Relaxed structures: Li2SrHfGe2

A uniaxial stress strained Li2SrHfGe2 along [11-20]. Positive strain is tensile. Indices refer to the conventional cell of the ordered crystal (P-62m). The atoms and the rest of the lattice relaxed, so that the only stress is the imposed one.

Li2SrHfGe2 (P-62m), -2.4% uniaxial strain along [11-20], relaxed in PBE (GPAW):
{"group": "Amm2", "cell": {"a": 8.939, "b": 12.037, "c": 6.764}, "sites": [["Ge", "2a", 0, 0, 0.0048], ["Ge", "2b", 0.5, 0, 0.0018], ["Ge", "8f", 0.2842, 0.1658, 0.499], ["Hf", "2b", 0.5, 0, 0.5508], ["Hf", "4e", 0.5, 0.2239, 0.2226], ["Li", "4c", 0.2622, 0, 0.2302], ["Li", "8f", 0.2636, 0.1152, 0.886], ["Sr", "2a", 0, 0, 0.5581], ["Sr", "4d", 0, 0.2209, 0.2195]]}

Li2SrHfGe2 (P-62m), -3.6% uniaxial strain along [11-20], relaxed in PBE (GPAW):
{"group": "Amm2", "cell": {"a": 8.97, "b": 12.061, "c": 6.681}, "sites": [["Ge", "2a", 0, 0, 0.0074], ["Ge", "2b", 0.5, 0, 0.003], ["Ge", "8f", 0.2839, 0.1654, 0.4983], ["Hf", "2b", 0.5, 0, 0.5486], ["Hf", "4e", 0.5, 0.2245, 0.2225], ["Li", "4c", 0.2616, 0, 0.23], ["Li", "8f", 0.2638, 0.1152, 0.8868], ["Sr", "2a", 0, 0, 0.5572], ["Sr", "4d", 0, 0.2213, 0.2192]]}

Li2SrHfGe2 (P-62m), -3.6% uniaxial strain along [11-20], other dimensions held, relaxed in PBE (GPAW):
{"group": "Amm2", "cell": {"a": 8.877, "b": 12.004, "c": 6.681}, "sites": [["Ge", "2a", 0, 0, 0.0063], ["Ge", "2b", 0.5, 0, 0.0029], ["Ge", "8f", 0.2829, 0.1655, 0.4986], ["Hf", "2b", 0.5, 0, 0.5496], ["Hf", "4e", 0.5, 0.2242, 0.2222], ["Li", "4c", 0.2611, 0, 0.2298], ["Li", "8f", 0.263, 0.115, 0.8868], ["Sr", "2a", 0, 0, 0.557], ["Sr", "4d", 0, 0.2214, 0.2194]]}
